Computed properties of MgZn5Ge3O12 (P1)

This crystal was derived from Zn2GeO4 (R-3) by replacing 16.7% of the Zn by Mg in an ordered pattern.

Method
r2SCAN: meta-GGA DFT (our DFT code), gave the structure
HSE06: hybrid DFT (our DFT code), at the r2SCAN geometry

Computing times, on virtual CPUs of a shared AMD EPYC server
Method | k-points | One run
r2SCAN (our DFT code) | 3×3×3 | 2.8 min on 4 CPUs
TASK (VASP) | 3×3×3 | not given
r2SCAN+D3(BJ)-ATM (our DFT code) | 3×3×3 | 1.7 min on 2 CPUs
HSE06 (our DFT code) | 2×2×2 | 63 s on 4 CPUs
DD-RSH-CAM+SOC (our DFT code) | 2×2×2 | 3.9 min on 16 CPUs
One run is the wall time to compute the 42-atom cell from scratch, at fixed geometry with those k-points, plus any analysis of its bands, orbitals and charges, which differs between methods. One run of DD-RSH-CAM+SOC (our DFT code) leaves out the run for its permittivity.

Structure
The crystal is triclinic (P1). Its primitive cell in extended XYZ format, in Å:
42
Lattice="7.1169 4.1159 3.1745 -7.1215 4.1188 3.1809 0.0003 -8.2273 3.1681" pbc="T T T"
O 2.348 4.217 3.948
O -4.836 -0.065 3.961
O 2.468 -4.138 3.95
O -2.364 -4.211 5.556
O 4.83 0.068 5.561
O -2.467 4.16 5.568
O 2.254 -1.378 2.377
O 0.071 2.64 2.389
O -2.348 -1.271 2.381
O -2.25 1.401 7.143
O -0.085 -2.638 7.138
O 2.323 1.251 7.134
O 2.122 -1.502 5.692
O 0.251 2.595 5.696
O -2.376 -1.074 5.693
O -2.154 1.525 3.832
O -0.249 -2.59 3.832
O 2.386 1.086 3.836
O -4.752 5.16 4.095
O 6.845 1.561 4.099
O -2.088 -6.691 4.087
O 4.749 -5.147 5.426
O -6.828 -1.541 5.439
O 2.078 6.683 5.432
Mg -5.455 1.767 3.984
Mg 2.902 0.296 5.553
Zn 1.201 -5.609 3.981
Zn 4.254 3.849 3.978
Zn 5.467 -1.765 5.543
Zn -1.197 5.627 5.559
Zn -4.277 -3.849 5.544
Zn 1.711 -2.341 3.974
Zn 1.187 2.654 3.974
Zn -2.904 -0.309 3.971
Zn -1.708 2.366 5.549
Zn -1.193 -2.655 5.549
Ge 1.662 -2.397 7.13
Ge 1.249 2.64 7.149
Ge -2.913 -0.232 7.142
Ge -1.676 2.405 2.384
Ge -1.241 -2.649 2.378
Ge 2.913 0.253 2.384

Properties
Band gap (eV): r2SCAN gives 2.93, HSE06 gives 4.25
Formation energy (eV/atom): r2SCAN gives −1.872
Volume per atom (Å³): r2SCAN gives 13.29
Mean static permittivity: r2SCAN gives 7.5

In r2SCAN the gap is direct; the valence edge is mainly O p; the conduction edge is mainly Zn s and O s. The hybrid DD-RSH-CAM+SOC in our DFT code disagrees on the band gap, giving 6.48 eV.

Stability
At 0 K, r2SCAN finds no imaginary vibration at the zone centre.